Relaxed structures: Be5ZnO6

In Be5ZnO6, every Zn atom was replaced by Co or Cd. Each began in the structure of Be5ZnO6, and the atoms and the lattice relaxed within its symmetry.

Be5CdO6 (Cm), held on the lattice of Be5ZnO6, relaxed in LDA:
{"group": "Cm", "cell": {"a": 10.161, "b": 2.729, "c": 6.62, "beta": 105.43}, "sites": [["Be", "2a", 0.0484, 0, 0.6334], ["Be", "2a", 0.1106, 0, 0.2075], ["Be", "2a", 0.2198, 0.5, 0.9574], ["Be", "2a", 0.4006, 0, 0.2589], ["Be", "2a", 0.4491, 0, 0.9025], ["Cd", "2a", 0.2682, 0.5, 0.5516], ["O", "2a", 0.0924, 0.5, 0.0746], ["O", "2a", 0.1282, 0.5, 0.7135], ["O", "2a", 0.2656, 0, 0.3236], ["O", "2a", 0.3193, 0, 0.0016], ["O", "2a", 0.4472, 0.5, 0.7769], ["O", "2a", 0.4955, 0.5, 0.3534]]}
